Relaxed structures: PtCu4Ga

Films of PtCu4Ga with (11-20) faces were cut to different thicknesses. Each has the bulk's composition, and bare surfaces. The in-plane lattice was held at the bulk's, and all atoms relaxed.

The (11-20) surface of PtCu4Ga (P-3m1), 4.1 Å film, relaxed in r2SCAN (VASP):
12
Lattice="5.0644 0 0 0 7.2126 0 0 0 15.0727" pbc="T T F"
Cu 1.298 1.29 6.42
Cu 3.767 1.29 6.42
Cu 1.298 5.922 6.42
Cu 3.767 5.922 6.42
Ga 2.532 3.606 6.483
Pt 0 3.606 6.793
Pt 0 0 8.28
Ga 2.532 0 8.59
Cu 1.298 2.316 8.653
Cu 3.767 2.316 8.653
Cu 1.298 4.897 8.653
Cu 3.767 4.897 8.653

The (11-20) surface of PtCu4Ga (P-3m1), 4.1 Å film, relaxed in PBEsol (VASP):
12
Lattice="5.0494 0 0 0 7.1802 0 0 0 15.0727" pbc="T T F"
Cu 1.288 1.282 6.426
Cu 3.762 1.282 6.426
Cu 1.288 5.898 6.426
Cu 3.762 5.898 6.426
Ga 2.525 3.59 6.482
Pt 0 3.59 6.793
Pt 0 0 8.28
Ga 2.525 0 8.591
Cu 1.288 2.308 8.647
Cu 3.762 2.308 8.647
Cu 1.288 4.872 8.647
Cu 3.762 4.872 8.647

The (11-20) surface of PtCu4Ga (P-3m1), 6.2 Å film, relaxed in r2SCAN (VASP):
18
Lattice="5.0644 0 0 0 7.2126 0 0 0 17.1454" pbc="T T F"
Ga 2.532 3.606 6.27
Pt 0 3.606 6.423
Cu 4.013 1.241 6.559
Cu 1.507 1.282 6.633
Cu 3.557 5.93 6.633
Cu 1.052 5.972 6.559
Pt 0 0 8.573
Ga 2.532 0 8.573
Cu 0.724 2.493 8.573
Cu 3.239 2.488 8.573
Cu 1.825 4.724 8.573
Cu 4.34 4.72 8.573
Cu 1.507 1.282 10.512
Cu 3.557 5.93 10.512
Cu 4.013 1.241 10.587
Cu 1.052 5.972 10.587
Pt 0 3.606 10.722
Ga 2.532 3.606 10.876

The (11-20) surface of PtCu4Ga (P-3m1), 6.2 Å film, relaxed in PBEsol (VASP):
18
Lattice="5.0494 0 0 0 7.1802 0 0 0 17.1454" pbc="T T F"
Ga 2.525 3.59 6.269
Pt 0 3.59 6.436
Cu 4.002 1.233 6.564
Cu 1.5 1.277 6.636
Cu 1.047 5.947 6.564
Cu 3.549 5.903 6.636
Pt 0 0 8.573
Ga 2.525 0 8.573
Cu 0.715 2.477 8.573
Cu 3.231 2.482 8.573
Cu 1.819 4.698 8.573
Cu 4.334 4.703 8.573
Cu 1.5 1.277 10.509
Cu 3.549 5.903 10.509
Cu 4.002 1.233 10.582
Cu 1.047 5.947 10.582
Pt 0 3.59 10.709
Ga 2.525 3.59 10.876

The (11-20) surface of PtCu4Ga (P-3m1), 8.3 Å film, relaxed in r2SCAN (VASP):
24
Lattice="5.0644 0 0 0 7.2126 0 0 0 19.2182" pbc="T T F"
Ga 2.532 3.606 6.206
Cu 3.845 1.32 6.461
Cu 1.22 5.893 6.461
Cu 1.38 1.368 6.572
Pt 0 3.606 6.623
Cu 3.684 5.845 6.572
Pt 0 0 8.315
Ga 2.532 0 8.424
Cu 3.312 2.497 8.604
Cu 1.753 4.715 8.604
Cu 0.802 2.432 8.75
Cu 4.263 4.78 8.75
Cu 4.263 1.174 10.468
Cu 0.802 6.038 10.468
Cu 1.753 1.109 10.615
Cu 3.312 6.104 10.615
Ga 2.532 3.606 10.794
Pt 0 3.606 10.903
Pt 0 0 12.595
Cu 3.684 2.238 12.646
Cu 1.38 4.974 12.646
Cu 1.22 2.287 12.757
Cu 3.845 4.926 12.757
Ga 2.532 0 13.013

The (11-20) surface of PtCu4Ga (P-3m1), 8.3 Å film, relaxed in PBEsol (VASP):
24
Lattice="5.0494 0 0 0 7.1802 0 0 0 19.2182" pbc="T T F"
Ga 2.525 3.59 6.228
Cu 3.849 1.303 6.465
Cu 1.2 5.877 6.465
Cu 1.381 1.352 6.58
Pt 0 3.59 6.643
Cu 3.669 5.829 6.58
Pt 0 0 8.326
Ga 2.525 0 8.44
Cu 3.309 2.489 8.592
Cu 1.74 4.691 8.592
Cu 0.803 2.415 8.755
Cu 4.246 4.765 8.755
Cu 4.246 1.175 10.463
Cu 0.803 6.006 10.463
Cu 1.74 1.101 10.626
Cu 3.309 6.079 10.626
Ga 2.525 3.59 10.779
Pt 0 3.59 10.893
Pt 0 0 12.575
Cu 3.669 2.238 12.638
Cu 1.381 4.942 12.638
Cu 1.2 2.287 12.753
Cu 3.849 4.893 12.753
Ga 2.525 0 12.991
